Relaxed structures from a DFT study of Si on O's site in ZnO (P63mc)

They can include metastable forms and reference structures, such as a clean host or a free molecule. Learned potentials proposed many of the starting structures, and made any amorphous part.

A periodic cell (O35SiZn36, charge -2), relaxed in r2SCAN:
72
Lattice="9.7064 0 0 4.8532 8.406 0 0 0 10.4233" pbc="T T T"
Zn 6.532 1.849 0.019
Zn 3.18 1.855 0.017
Zn 8.145 4.658 0.004
Zn 11.286 4.657 0
Zn 9.706 7.478 0.015
Zn 6.466 7.572 0.03
Zn 12.948 7.561 0.025
Zn 4.876 4.688 0.058
Si 9.692 1.823 1.931
O 3.345 1.873 1.974
O 6.355 1.854 1.975
O 4.883 4.684 2.018
O 8.084 4.73 1.967
O 11.386 4.747 1.96
O 6.528 7.424 1.99
O 12.869 7.367 1.979
O 9.695 7.455 1.991
Zn 4.843 0.887 2.64
Zn 3.238 3.73 2.563
Zn 6.518 3.709 2.561
Zn 8.092 6.531 2.632
Zn 11.281 6.535 2.643
Zn 4.856 6.589 2.569
Zn 7.906 0.823 2.713
Zn 9.753 3.897 2.682
Zn 1.794 0.88 2.751
O 4.855 0.911 4.61
O 3.271 3.749 4.56
O 6.467 3.741 4.558
O 4.863 6.527 4.569
O 8.114 6.544 4.604
O 11.308 6.536 4.611
O 7.981 0.862 4.738
O 9.724 3.825 4.694
O 1.743 0.878 4.757
Zn 9.705 1.839 4.938
Zn 6.431 1.906 5.234
Zn 4.874 4.678 5.216
Zn 8.058 4.679 5.207
Zn 11.389 4.674 5.225
Zn 6.475 7.41 5.248
Zn 12.957 7.402 5.244
Zn 3.301 1.923 5.258
Zn 9.711 7.47 5.273
O 9.698 1.867 7.023
O 3.283 1.907 7.212
O 6.415 1.9 7.193
O 4.856 4.675 7.197
O 8.036 4.694 7.171
O 11.38 4.689 7.185
O 6.456 7.416 7.207
O 12.944 7.409 7.202
O 9.699 7.472 7.239
Zn 1.616 0.934 7.628
Zn 8.075 0.926 7.627
Zn 9.703 3.74 7.614
Zn 4.849 0.933 7.886
Zn 3.249 3.748 7.88
Zn 6.464 3.74 7.862
Zn 4.846 6.525 7.891
Zn 8.076 6.53 7.875
Zn 11.318 6.531 7.868
O 1.673 0.929 9.579
O 8.027 0.914 9.573
O 9.713 3.847 9.56
O 4.852 0.946 9.838
O 6.483 3.743 9.825
O 3.25 3.753 9.84
O 4.856 6.559 9.85
O 8.073 6.558 9.828
O 11.331 6.556 9.821
Zn 9.699 1.922 10.126

A periodic cell (O35SiZn36), relaxed in r2SCAN:
72
Lattice="9.7064 0 0 4.8532 8.406 0 0 0 10.4233" pbc="T T T"
Zn 6.539 1.869 0.013
Zn 4.814 4.609 0.003
Zn 8.111 4.67 0.014
Zn 6.438 7.48 0.003
Zn 12.954 7.505 0.003
Si 10.414 2.066 1.736
O 2.474 1.935 1.897
O 6.74 1.835 2.001
O 4.802 4.455 1.982
O 8.079 4.723 1.992
O 11.34 4.86 1.965
O 6.459 7.203 1.963
O 12.984 7.479 1.976
O 9.707 7.557 1.972
Zn 4.781 6.336 2.549
Zn 3.099 3.717 2.6
Zn 6.52 3.719 2.611
Zn 8.156 6.558 2.622
Zn 11.359 6.646 2.618
Zn 5.273 0.848 2.703
Zn 8.469 0.91 2.663
Zn 9.684 3.922 2.745
Zn 1.289 0.337 3.038
O 4.844 6.482 4.543
O 4.876 0.967 4.564
O 8.091 0.952 4.635
O 3.214 3.725 4.558
O 6.457 3.743 4.583
O 8.119 6.573 4.589
O 11.316 6.618 4.585
O 9.707 3.849 4.726
O 1.643 0.819 4.853
Zn 3.255 1.878 5.197
Zn 9.721 1.936 5.193
Zn 4.829 4.628 5.245
Zn 8.035 4.714 5.232
Zn 11.376 4.755 5.209
Zn 12.979 7.479 5.202
Zn 6.499 1.903 5.259
Zn 6.459 7.286 5.335
Zn 9.704 7.508 5.281
O 3.267 1.882 7.164
O 6.434 1.88 7.21
O 9.698 1.888 7.183
O 4.822 4.636 7.208
O 8.011 4.711 7.181
O 11.359 4.72 7.162
O 6.438 7.359 7.25
O 12.95 7.441 7.164
O 9.688 7.506 7.242
Zn 1.638 0.877 7.614
Zn 9.688 3.812 7.64
Zn 8.065 0.913 7.701
Zn 3.193 3.721 7.843
Zn 11.322 6.559 7.838
Zn 4.836 0.964 7.899
Zn 6.452 3.739 7.858
Zn 4.803 6.484 7.882
Zn 8.092 6.533 7.907
O 1.683 0.815 9.554
O 9.666 3.861 9.579
O 8.058 0.911 9.665
O 3.168 3.717 9.819
O 6.471 3.734 9.83
O 4.825 6.483 9.843
O 11.324 6.579 9.8
O 4.843 1 9.896
O 8.093 6.556 9.858
Zn 9.721 1.891 10.008
Zn 3.132 1.827 10.371
Zn 11.241 4.69 10.417
Zn 9.709 7.499 10.41

A periodic cell (O35SiZn36, atomic moments summing to 1.3 μB), relaxed in r2SCAN:
72
Lattice="9.7064 0 0 4.8532 8.406 0 0 0 10.4233" pbc="T T T"
Zn 11.298 4.649 -0.001
Zn 4.86 4.682 0.024
Zn 9.715 7.477 -0.001
Zn 12.954 7.518 0
Si 9.702 1.844 1.868
O 3.286 1.873 1.966
O 6.413 1.878 1.968
O 4.839 4.675 1.993
O 8.074 4.704 1.968
O 11.303 4.692 1.984
O 6.512 7.404 1.962
O 9.709 7.481 1.982
O 12.897 7.452 1.988
Zn 4.851 0.922 2.617
Zn 3.211 3.743 2.587
Zn 6.472 3.75 2.587
Zn 8.122 6.523 2.615
Zn 11.298 6.524 2.615
Zn 4.845 6.552 2.579
Zn 1.876 0.771 2.719
Zn 7.833 0.825 2.781
Zn 9.671 3.903 2.791
O 4.858 0.936 4.582
O 3.24 3.763 4.563
O 6.468 3.758 4.569
O 4.848 6.542 4.558
O 8.11 6.561 4.583
O 11.32 6.561 4.583
O 1.672 0.916 4.654
O 8.025 0.91 4.718
O 9.712 3.841 4.751
Zn 9.706 1.895 5.109
Zn 3.279 1.921 5.215
Zn 4.855 4.684 5.217
Zn 6.466 7.429 5.214
Zn 6.425 1.925 5.255
Zn 8.036 4.715 5.264
Zn 11.385 4.72 5.265
Zn 12.95 7.426 5.257
Zn 9.72 7.487 5.256
O 9.708 1.863 7.127
O 3.281 1.902 7.165
O 6.435 1.898 7.204
O 4.851 4.675 7.189
O 8.05 4.687 7.216
O 11.362 4.693 7.219
O 6.468 7.42 7.164
O 12.942 7.429 7.207
O 9.711 7.475 7.22
Zn 1.656 0.914 7.63
Zn 8.061 0.921 7.685
Zn 9.707 3.759 7.692
Zn 4.849 0.934 7.85
Zn 8.09 6.543 7.849
Zn 3.246 3.741 7.852
Zn 6.454 3.747 7.859
Zn 4.856 6.531 7.852
Zn 11.32 6.542 7.875
O 1.742 0.876 9.582
O 8.042 0.912 9.644
O 9.719 3.755 9.661
O 4.871 0.938 9.813
O 3.24 3.74 9.823
O 6.478 3.748 9.826
O 8.108 6.527 9.81
O 11.337 6.535 9.838
O 4.862 6.552 9.822
Zn 9.77 1.808 10.034
Zn 3.228 1.858 10.403
Zn 6.509 1.867 10.407
Zn 8.137 4.648 10.414
Zn 6.495 7.503 10.404

A periodic cell (O35SiZn36, charge +2), relaxed in r2SCAN:
72
Lattice="9.7064 0 0 4.8532 8.406 0 0 0 10.4233" pbc="T T T"
Zn 6.563 1.875 0.047
Zn 8.045 4.685 0.009
Zn 6.45 7.431 0.029
Zn 9.881 2.035 0.077
Zn 4.82 4.664 0.12
Zn 12.966 7.537 0.052
Si 2.063 3.185 1.219
O 6.465 1.821 2.008
O 8.187 4.594 1.982
O 9.703 7.449 1.964
O 12.908 7.48 2.018
O 6.459 7.561 1.998
O 3.054 2.118 2.078
O 4.94 4.689 2.091
O 11.551 4.473 2.235
Zn 4.834 0.914 2.561
Zn 8.202 0.983 2.616
Zn 6.554 3.686 2.616
Zn 8.066 6.512 2.555
Zn 11.317 6.488 2.593
Zn 4.853 6.592 2.616
Zn 1.183 0.963 2.661
Zn 9.49 3.269 2.66
Zn 3.61 3.875 3.171
O 4.788 0.944 4.531
O 8.045 6.522 4.516
O 1.556 0.903 4.602
O 7.979 0.88 4.599
O 6.425 3.7 4.583
O 9.655 3.69 4.61
O 4.816 6.518 4.585
O 11.292 6.494 4.582
O 3.239 3.721 5.027
Zn 9.657 7.459 5.114
Zn 6.422 1.845 5.233
Zn 9.599 1.792 5.196
Zn 8.044 4.677 5.152
Zn 11.194 4.674 5.221
Zn 6.454 7.436 5.199
Zn 12.913 7.451 5.211
Zn 3.168 1.716 5.255
Zn 5.016 4.766 5.364
O 9.673 1.827 7.142
O 7.963 4.696 7.115
O 9.643 7.454 7.098
O 6.494 1.869 7.217
O 6.431 7.404 7.164
O 12.977 7.508 7.193
O 3.223 1.793 7.302
Zn 3.219 3.708 7.306
O 4.847 4.678 7.312
O 11.264 4.696 7.354
Zn 9.51 3.673 7.623
Zn 1.514 0.846 7.742
Zn 11.314 6.7 7.691
Zn 4.926 0.871 7.751
Zn 8.055 6.521 7.82
Zn 8.101 0.942 7.914
Zn 6.451 3.713 7.905
Zn 4.827 6.548 7.908
O 9.544 3.79 9.577
Zn 11.198 4.75 9.553
O 1.596 0.835 9.704
O 11.372 6.635 9.711
O 4.984 0.893 9.76
O 8.084 6.549 9.799
O 8.247 1.024 9.899
Zn 3.289 1.657 9.914
O 6.397 3.737 9.869
O 4.817 6.491 9.873
O 3.043 3.664 10.308
Zn 9.725 7.425 10.42

A periodic cell (O35SiZn36, charge +4), relaxed in r2SCAN:
72
Lattice="9.7064 0 0 4.8532 8.406 0 0 0 10.4233" pbc="T T T"
Zn 11.464 4.717 0.035
Zn 12.982 7.336 0.037
O 3.325 1.886 1.891
O 4.84 4.673 1.911
O 6.499 7.377 1.887
O 9.738 7.447 1.879
O 6.519 1.884 1.975
O 8.088 4.612 1.968
O 11.304 4.624 2.01
O 12.973 7.517 2.014
Zn 8.231 1.027 2.092
Zn 9.696 3.579 2.089
Zn 1.935 0.746 2.379
Zn 4.93 0.881 2.511
Zn 8.167 6.485 2.518
Zn 3.257 3.734 2.566
Zn 6.426 3.754 2.559
Zn 4.864 6.512 2.564
Zn 11.332 6.534 2.583
Si 9.679 1.882 4.053
O 1.379 1.063 4.34
O 4.783 0.911 4.492
O 3.202 3.731 4.528
O 6.472 3.731 4.547
O 4.842 6.564 4.526
O 8.075 6.613 4.498
O 11.346 6.526 4.56
O 9.664 3.393 4.736
O 8.368 1.135 4.751
Zn 3.204 1.9 5.139
Zn 6.32 1.869 5.079
Zn 4.816 4.69 5.134
Zn 7.995 4.806 5.083
Zn 6.427 7.486 5.136
Zn 11.325 4.654 5.188
Zn 9.732 7.464 5.163
Zn 12.961 7.477 5.192
Zn 8.545 2.555 6.363
O 3.252 1.842 7.083
O 6.651 1.867 7.081
O 8.173 4.511 7.086
O 4.859 4.664 7.098
O 6.501 7.461 7.08
O 9.744 7.452 7.118
O 11.332 4.652 7.151
O 12.968 7.47 7.153
Zn 4.881 0.917 7.701
Zn 3.262 3.716 7.749
Zn 8.12 6.522 7.698
Zn 1.689 0.884 7.761
O 9.664 1.892 7.771
Zn 6.405 3.758 7.797
Zn 4.885 6.517 7.753
Zn 11.355 6.523 7.763
Zn 7.977 0.704 8.11
Zn 9.848 3.952 8.116
O 4.918 0.924 9.664
O 3.257 3.729 9.718
O 6.483 3.738 9.734
O 4.878 6.527 9.721
O 8.142 6.501 9.661
O 11.365 6.522 9.739
O 1.727 0.874 9.795
Zn 9.787 1.821 9.929
O 8.092 0.901 10.08
O 9.739 3.752 10.084
Zn 3.33 1.878 10.319
Zn 6.521 7.392 10.317
Zn 9.738 7.467 10.323
Zn 6.404 1.921 10.411
Zn 4.859 4.671 10.365
Zn 8.017 4.722 10.409

A periodic cell (O35SiZn36, charge -1, atomic moments summing to 0.7 μB), relaxed in r2SCAN:
72
Lattice="9.7064 0 0 4.8532 8.406 0 0 0 10.4233" pbc="T T T"
Zn 3.191 1.857 0.007
Zn 4.87 4.684 0.047
Zn 9.717 7.484 0.01
Si 9.706 1.863 1.904
O 3.264 1.844 1.99
O 6.427 1.851 1.981
O 4.839 4.655 2.011
O 11.33 4.72 1.977
O 8.035 4.768 1.952
O 6.528 7.374 1.955
O 12.906 7.424 1.974
O 9.729 7.488 1.989
Zn 4.842 0.93 2.624
Zn 3.203 3.718 2.583
Zn 6.493 3.733 2.567
Zn 11.312 6.535 2.626
Zn 4.863 6.551 2.569
Zn 8.129 6.562 2.627
Zn 9.652 3.928 2.701
Zn 1.755 0.768 2.753
Zn 7.882 0.796 2.786
O 4.883 0.935 4.593
O 3.267 3.747 4.565
O 6.475 3.75 4.556
O 4.873 6.533 4.561
O 8.131 6.564 4.596
O 11.339 6.564 4.593
O 1.734 0.892 4.733
O 8.027 0.897 4.737
O 9.732 3.853 4.696
Zn 9.738 1.89 5.011
Zn 4.872 4.679 5.216
Zn 8.055 4.702 5.217
Zn 11.401 4.705 5.228
Zn 6.485 7.417 5.247
Zn 3.311 1.915 5.254
Zn 6.447 1.925 5.258
Zn 12.981 7.419 5.26
Zn 9.735 7.49 5.261
O 9.715 1.887 7.058
O 3.293 1.906 7.207
O 6.435 1.902 7.209
O 4.859 4.674 7.192
O 8.042 4.702 7.173
O 11.39 4.704 7.185
O 6.469 7.428 7.199
O 12.957 7.43 7.21
O 9.72 7.484 7.227
Zn 1.633 0.937 7.637
Zn 8.092 0.939 7.649
Zn 9.714 3.773 7.623
Zn 4.859 0.938 7.886
Zn 3.252 3.747 7.873
Zn 6.469 3.751 7.86
Zn 4.862 6.526 7.87
Zn 8.096 6.544 7.851
Zn 11.331 6.542 7.869
O 1.684 0.923 9.588
O 8.042 0.92 9.604
O 9.716 3.853 9.572
O 4.862 0.957 9.846
O 3.243 3.749 9.841
O 6.484 3.749 9.826
O 4.862 6.549 9.832
O 8.098 6.565 9.806
O 11.342 6.558 9.828
Zn 9.719 1.923 10.089
Zn 6.531 1.864 10.422
Zn 8.141 4.673 10.415
Zn 11.289 4.665 10.421
Zn 6.478 7.548 10.417
Zn 12.962 7.543 10.418

A periodic cell (O35SiZn36, charge +1, atomic moments summing to 0.6 μB), relaxed in r2SCAN:
72
Lattice="9.7064 0 0 4.8532 8.406 0 0 0 10.4233" pbc="T T T"
Zn 6.551 1.87 0.047
Zn 4.856 4.668 0.034
Zn 11.351 4.673 0.04
Zn 9.755 7.459 0
Zn 12.965 7.453 0.035
Zn 8.147 4.617 0.052
Zn 1.951 0.673 1.527
O 6.59 7.145 1.731
O 3.488 1.885 1.768
O 6.549 1.856 2.014
O 8.147 4.592 2.016
O 4.83 4.663 1.992
O 11.298 4.669 2.003
O 9.732 7.461 1.972
O 12.94 7.486 1.999
Zn 4.892 6.566 2.548
Zn 4.93 0.909 2.614
Zn 3.204 3.678 2.554
Zn 6.463 3.744 2.597
Zn 8.166 6.461 2.612
Zn 11.35 6.52 2.611
Zn 8.035 0.895 2.777
Zn 9.705 3.761 2.797
Si 10.304 1.533 3.013
O 1.313 1.127 4.537
O 3.156 3.764 4.54
O 4.802 6.606 4.535
O 4.735 0.972 4.574
O 6.401 3.782 4.571
O 8.003 6.644 4.567
O 11.293 6.582 4.577
O 7.93 0.969 4.785
O 9.603 3.913 4.818
Zn 4.779 4.724 5.131
Zn 6.384 7.567 5.144
Zn 3.131 1.921 5.16
Zn 9.675 7.499 5.184
Zn 6.31 1.951 5.263
Zn 11.309 4.744 5.259
Zn 7.929 4.798 5.264
Zn 12.897 7.485 5.255
Zn 9.388 2.089 5.478
O 3.204 1.872 7.138
O 4.836 4.672 7.11
O 6.449 7.49 7.129
O 9.706 7.471 7.146
O 6.437 1.907 7.227
O 8.028 4.668 7.23
O 11.303 4.69 7.226
O 12.912 7.483 7.219
O 9.679 1.882 7.384
Zn 4.818 6.522 7.743
Zn 8.092 6.552 7.739
Zn 1.634 0.917 7.787
Zn 4.833 0.918 7.752
Zn 3.226 3.765 7.756
Zn 11.3 6.549 7.848
Zn 7.997 0.917 7.863
Zn 6.41 3.762 7.868
Zn 9.673 3.822 7.864
O 5.009 0.884 9.716
O 3.248 3.786 9.726
O 8.235 6.434 9.704
O 4.812 6.495 9.712
O 1.805 0.817 9.823
O 6.488 3.739 9.843
O 11.364 6.522 9.811
O 8.166 0.922 9.851
O 9.763 3.671 9.852
Zn 9.838 1.79 10.162
Zn 3.5 1.959 10.215
Zn 6.531 7.171 10.181

A periodic cell (O35SiZn36, charge +3, atomic moments summing to 0.6 μB), relaxed in r2SCAN:
72
Lattice="9.7064 0 0 4.8532 8.406 0 0 0 10.4233" pbc="T T T"
Zn 6.519 1.872 0.026
Zn 8.047 4.683 0.002
Zn 6.46 7.439 0.005
Zn 12.966 7.524 0.03
Zn 4.83 4.665 0.126
Zn 9.825 1.94 0.154
Si 2.159 3.121 1.261
O 6.45 1.855 1.995
O 8.159 4.619 1.977
O 9.704 7.47 1.968
O 12.918 7.469 1.999
O 6.465 7.563 1.981
O 4.889 4.695 2.093
O 3.113 2.127 2.175
O 11.487 4.439 2.178
Zn 4.823 0.934 2.576
Zn 8.101 0.947 2.581
Zn 9.556 3.436 2.646
Zn 6.528 3.72 2.616
Zn 8.07 6.525 2.561
Zn 11.31 6.508 2.578
Zn 4.867 6.601 2.616
Zn 1.312 0.958 2.651
Zn 3.586 3.941 3.233
O 8.025 0.906 4.538
O 8.049 6.519 4.523
O 1.554 0.912 4.595
O 4.796 0.952 4.559
O 6.431 3.724 4.583
O 9.654 3.696 4.589
O 4.815 6.524 4.582
O 11.305 6.488 4.562
O 3.206 3.722 5.069
Zn 9.666 7.454 5.105
Zn 9.615 1.819 5.208
Zn 6.45 1.863 5.201
Zn 8.05 4.683 5.193
Zn 6.457 7.434 5.197
Zn 12.917 7.472 5.198
Zn 3.172 1.715 5.284
Zn 11.158 4.697 5.28
Zn 5.027 4.782 5.382
O 9.665 1.846 7.149
O 9.649 7.441 7.085
O 6.52 1.884 7.18
O 7.997 4.678 7.16
O 6.432 7.392 7.162
O 12.976 7.515 7.177
Zn 3.207 3.721 7.293
O 4.845 4.673 7.32
O 3.216 1.792 7.391
O 11.247 4.693 7.392
Zn 1.46 0.812 7.743
Zn 4.989 0.851 7.695
Zn 9.519 3.662 7.744
Zn 11.319 6.7 7.694
Zn 8.062 6.522 7.819
Zn 8.095 0.942 7.912
Zn 6.451 3.713 7.904
Zn 4.819 6.544 7.905
Zn 3.283 1.711 9.612
Zn 11.209 4.792 9.608
O 1.572 0.871 9.725
O 4.972 0.901 9.714
O 9.623 3.734 9.726
O 11.356 6.661 9.714
O 8.09 6.543 9.795
O 8.211 1.012 9.899
O 6.398 3.74 9.868
O 4.818 6.485 9.869
O 3.009 3.608 10.317
Zn 9.701 7.468 10.421

A periodic cell (O35SiZn36, charge +4), relaxed in r2SCAN:
72
Lattice="9.7064 0 0 4.8532 8.406 0 0 0 10.4233" pbc="T T T"
Zn 3.253 1.795 0.007
Si 9.892 3.362 1.68
O 12.947 7.431 1.916
O 6.268 7.707 1.937
O 3.175 1.818 1.978
O 6.524 1.813 1.956
O 4.922 4.617 1.972
O 9.668 7.431 1.985
O 8.499 4.188 2.117
O 11.113 4.462 2.084
Zn 1.31 1.241 2.5
Zn 11.345 6.562 2.477
Zn 8.017 0.826 2.638
Zn 4.858 0.973 2.555
Zn 3.29 3.683 2.585
Zn 6.533 3.663 2.601
Zn 4.848 6.478 2.572
Zn 7.906 7.173 2.65
Zn 9.501 5.11 3.632
O 1.549 0.925 4.483
O 4.841 0.874 4.516
O 3.239 3.698 4.54
O 6.455 3.69 4.548
O 8.131 6.42 4.463
O 11.183 6.376 4.468
O 4.822 6.476 4.528
O 8.077 0.876 4.569
Zn 3.216 1.814 5.113
O 9.659 3.807 5.092
Zn 12.894 7.374 5.125
Zn 6.387 7.474 5.138
Zn 6.426 1.827 5.192
Zn 9.672 1.821 5.214
Zn 4.842 4.623 5.197
Zn 9.704 7.498 5.273
Zn 11.518 4.631 5.402
Zn 7.777 4.67 5.495
O 3.259 1.819 7.081
O 6.478 7.366 7.081
O 12.914 7.36 7.083
O 6.438 1.835 7.151
O 4.878 4.602 7.162
O 9.675 7.419 7.204
O 9.701 1.779 7.329
Zn 9.7 3.714 7.318
O 11.385 4.624 7.38
O 8.032 4.651 7.407
Zn 1.726 0.809 7.662
Zn 7.979 0.799 7.677
Zn 4.833 0.9 7.81
Zn 3.332 3.614 7.821
Zn 4.843 6.468 7.756
Zn 11.304 6.544 7.828
Zn 6.406 3.636 7.91
Zn 8.059 6.552 7.903
Zn 9.721 1.694 9.643
O 8.041 0.847 9.687
O 1.709 0.861 9.659
O 4.859 6.479 9.736
O 4.862 0.894 9.778
O 3.303 3.655 9.808
O 11.296 6.513 9.823
O 6.521 3.667 9.878
O 8.074 6.492 9.893
Zn 11.449 4.662 10.122
Zn 6.483 1.782 10.407
O 9.794 3.523 10.416
Zn 4.898 4.639 10.416
Zn 8.069 4.656 10.363
Zn 12.976 7.42 10.353
Zn 6.418 7.458 10.388
Zn 9.691 7.469 10.416

A periodic cell (O35SiZn36, charge +4), relaxed in r2SCAN:
72
Lattice="9.7064 0 0 4.8532 8.406 0 0 0 10.4233" pbc="T T T"
O 1.395 1.065 0.004
Si 1.243 1.167 1.683
O 6.643 1.907 1.927
O 8.141 4.478 1.929
O 11.233 4.628 1.966
O 4.806 4.702 1.966
O 9.685 7.476 1.974
O 12.928 7.571 1.966
O 2.739 1.798 2.122
O 6.277 7.965 2.116
Zn 8.33 1.032 2.548
Zn 9.747 3.456 2.543
Zn 5.294 0.809 2.608
Zn 3.18 3.77 2.6
Zn 6.41 3.764 2.576
Zn 8.452 6.177 2.629
Zn 11.384 6.5 2.553
Zn 4.803 6.577 2.591
Zn 2.814 0.231 3.573
O 4.687 0.917 4.465
O 8.077 0.987 4.518
O 9.663 3.728 4.515
O 3.207 3.784 4.545
O 6.413 3.776 4.532
O 4.806 6.55 4.538
O 11.257 6.583 4.51
O 8.021 6.702 4.462
O 1.678 0.904 5.052
Zn 6.448 1.919 5.14
Zn 8.044 4.673 5.134
Zn 11.285 4.715 5.134
Zn 12.894 7.497 5.129
Zn 9.671 1.897 5.221
Zn 4.811 4.707 5.214
Zn 9.726 7.472 5.304
Zn 3.334 2.095 5.414
Zn 6.325 7.284 5.416
O 6.359 1.903 7.09
O 8.001 4.746 7.084
O 11.302 4.713 7.099
O 12.888 7.459 7.095
O 4.789 4.707 7.176
O 9.65 7.496 7.232
Zn 1.6 0.945 7.303
O 9.626 1.911 7.335
O 3.234 1.935 7.357
O 6.411 7.44 7.358
Zn 7.911 0.888 7.662
Zn 9.648 3.903 7.662
Zn 6.407 3.772 7.756
Zn 11.297 6.545 7.808
Zn 4.843 0.941 7.887
Zn 3.172 3.845 7.862
Zn 4.724 6.536 7.862
Zn 8.068 6.531 7.888
Zn 9.545 1.96 9.594
O 7.97 0.919 9.662
O 6.413 3.771 9.737
O 9.662 3.847 9.666
O 3.166 3.772 9.844
O 4.786 6.576 9.843
O 11.289 6.561 9.78
O 4.804 0.957 9.881
O 8.04 6.568 9.882
Zn 3.263 1.947 10.35
Zn 6.412 7.415 10.34
Zn 6.461 1.93 10.37
Zn 8.032 4.65 10.376
Zn 4.814 4.689 10.406
Zn 11.249 4.715 10.415
Zn 9.695 7.477 10.402
Zn 12.87 7.521 10.414

A periodic cell (O69SiZn70, charge +2), relaxed in r2SCAN:
140
Lattice="9.7064 5.604 -5.2116 3.2355 11.208 5.2116 11.3242 -2.802 5.2116" pbc="T T T"
O 8.097 4.753 -3.237
O 11.286 4.802 -3.24
Zn 6.518 3.774 -2.607
Zn 9.688 3.765 -2.644
Zn 8.238 6.633 -2.594
Zn 10.841 6.597 -2.563
Zn 9.503 8.886 -2.555
Zn 3.248 1.716 -0.848
O 9.686 3.765 -0.669
O 16.23 3.78 -0.66
O 14.517 6.594 -0.688
O 11.355 12.081 -0.686
O 6.424 3.739 -0.634
O 12.944 3.792 -0.601
O 8.053 6.518 -0.59
O 11.287 6.567 -0.637
O 9.715 9.3 -0.633
O 13.002 9.373 -0.319
O 3.072 3.649 -0.201
Zn 14.614 4.724 -0.072
Zn 6.48 1.883 0.002
Zn 9.657 1.915 -0.049
Zn 12.909 1.946 -0.016
Zn 8.067 4.666 0.012
Zn 11.28 4.706 -0.022
Zn 17.869 4.686 -0.002
Zn 6.455 7.458 0.011
Zn 16.142 7.48 -0.003
Zn 8.096 10.221 -0.02
Zn 11.267 10.263 0.047
Zn 12.934 13.045 -0.002
Zn 4.877 4.685 0.081
Zn 9.656 7.446 0.072
Zn 12.897 7.425 0.05
Zn 14.675 10.342 0.187
Si 2.108 3.092 1.125
O 9.593 1.928 1.916
O 16.229 1.899 1.94
O 14.649 4.714 1.91
O 9.786 13.133 1.915
O 4.818 -0.858 1.979
O 6.403 1.907 1.974
O 17.861 4.643 1.974
O 4.956 4.733 2.042
O 8.112 4.695 1.987
O 11.29 4.713 1.953
O 12.943 7.449 2.013
O 19.506 7.378 1.972
O 6.499 7.49 1.986
O 9.707 7.473 2.028
O 16.21 7.49 1.977
O 8.107 10.228 1.956
O 11.304 10.289 2.014
O 12.972 13.101 1.979
Zn 14.591 0.958 2.067
O 12.919 1.918 2.114
O 3.101 2.135 2.065
O 1.788 4.424 2.073
O 14.614 10.307 2.135
O 17.864 10.278 2.061
O 16.211 13.137 2.059
Zn 11.149 0.89 2.382
Zn 4.757 1.011 2.548
Zn 12.976 3.948 2.466
Zn 8.278 12.072 2.468
Zn 8.02 0.95 2.608
Zn 9.711 3.755 2.628
Zn 16.231 3.759 2.604
Zn 17.807 6.512 2.569
Zn 14.591 6.567 2.607
Zn 6.483 9.345 2.627
Zn 12.937 9.339 2.574
Zn 19.474 9.253 2.62
Zn 11.363 12.157 2.605
Zn 16.13 15.045 2.615
Zn 6.563 3.746 2.665
Zn 8.089 6.546 2.653
Zn 4.903 6.618 2.664
Zn 11.313 6.562 2.666
Zn 9.72 9.321 2.666
Zn 16.245 9.33 2.656
Zn 14.582 12.207 2.657
Zn 17.806 12.153 2.69
Zn 3.582 3.927 3.059
Zn 12.817 1.965 4.343
O 11.188 0.976 4.35
O 4.812 12.013 4.354
O 12.956 3.838 4.479
O 17.809 6.509 4.544
O 8.178 12.108 4.481
O 9.859 -1.774 4.641
O 8.05 0.948 4.583
O 9.706 3.741 4.603
O 16.154 3.696 4.578
O 6.494 3.762 4.64
O 4.887 6.546 4.64
O 8.095 6.544 4.635
O 11.32 6.542 4.636
O 14.556 6.53 4.572
O 3.226 9.304 4.585
O 6.473 9.342 4.604
O 9.709 9.334 4.636
O 12.918 9.328 4.553
O 16.215 9.324 4.643
O 19.46 9.319 4.615
O 11.309 12.144 4.57
O 14.559 12.185 4.645
O 21.097 12.163 4.553
O 17.802 12.154 4.755
Zn 14.537 10.26 5.089
Zn 21.106 10.291 5.146
Zn 19.52 13.135 5.135
Zn 11.518 -0.81 5.226
Zn 9.673 1.867 5.203
Zn 11.318 4.671 5.214
Zn 14.579 4.678 5.216
Zn 16.195 7.415 5.17
Zn 12.954 7.482 5.218
Zn 17.844 10.219 5.196
Zn 4.835 10.251 5.2
Zn 8.089 10.27 5.212
Zn 11.34 10.283 5.217
Zn 22.698 13.139 5.207
Zn 8.12 4.687 5.278
Zn 6.501 7.495 5.276
Zn 9.71 7.473 5.274
O 16.167 7.36 7.133
O 14.509 10.254 7.067
O 11.372 4.6 7.191
O 14.555 4.604 7.188
O 12.955 7.484 7.2
O 11.336 10.292 7.199
O 9.71 7.473 7.261
O 17.823 10.243 7.325
Zn 16.047 9.231 7.598
Zn 12.961 3.612 7.761
Zn 11.354 6.5 7.782
Zn 14.533 6.486 7.822
Zn 9.694 9.381 7.781
Zn 12.935 9.345 7.864
